Crystal record: As2OSeS (C2/m)

As2OSeS was modelled from Sb2OS2 (C2/m) by replacing Sb by As, then replacing 50% of the S by Se in an ordered pattern.

How was it computed?
Structure relaxed by HSE06+D3 in the program VASP. Relaxed separately: r2SCAN+D3(BJ) (VASP) and the machine-learned potential SevenNet-0+D3(BJ).

Computing times, on virtual CPUs of a shared Intel Xeon server
Method | k-points | One run
HSE06+D3 (VASP) | 4×4×2 | 11 min on 16 CPUs
r2SCAN+D3(BJ) (VASP) | 7×7×3 | 4.6 min on 2 CPUs
r2SCAN+rVV10 (VASP) | 7×7×3 | 7.3 min on 2 CPUs
DSH (VASP) | 4×4×2 | 4.8 min on 16 CPUs
SevenNet-0+D3(BJ) | n/a | under 1 s on 1 CPU
One run is the wall time to compute the 10-atom cell from scratch, at fixed geometry with those k-points, plus any analysis of its bands, orbitals and charges, which differs between methods. One run of DSH (VASP) leaves out the run for its permittivity. Semilocal runs correct the energies, forces and stresses of HSE06+D3 (VASP) for a coarse k-mesh, and a single run's time leaves them out.

A machine-learned potential finds that this structure, once disturbed, distorts and gains at least 18 meV per atom. The formation energy's elemental references include the S8 molecule. HSE06+D3 (VASP): In tests on layered crystals, this functional mostly had a layer's own lattice within 1%, but put the layers 2 to 3% too far apart. The HSE06+D3 k-mesh is coarse, which can put its gap about 0.05 eV off.

Where are the atoms?
{"space_group": "C2/m (No. 12)", "abc_angstrom": [10.82, 3.884, 9.826], "angles": [90, 101.72, 90], "sites": [["O", "4i", 0.2615, 0, 0.0664], ["S", "4i", 0.3401, 0, 0.415], ["Se", "4i", 0.5932, 0, 0.2016], ["As", "4i", 0.1328, 0, 0.3897], ["As", "4i", 0.7919, 0, 0.1217]]}

What does the calculation predict?
Band gap (eV): HSE06+D3 gives 1.80, r2SCAN+D3(BJ) gives 1.30
Formation energy (eV/atom): r2SCAN+D3(BJ) gives −0.468, SevenNet-0+D3(BJ) gives −0.425
Volume per atom (Å³): HSE06+D3 gives 20.22, r2SCAN+D3(BJ) gives 19.85, SevenNet-0+D3(BJ) gives 19.97
Harmonic-mean electron mass (m_e): HSE06+D3 gives 0.386, r2SCAN+D3(BJ) gives 0.354
Harmonic-mean hole mass (m_e): HSE06+D3 gives 0.59, r2SCAN+D3(BJ) gives 0.62

In HSE06+D3 the gap is indirect.

What is known of its stability?
At 0 K, SevenNet-0+D3(BJ) finds it unstable, with imaginary vibration at the zone centre (down to 197i cm⁻¹).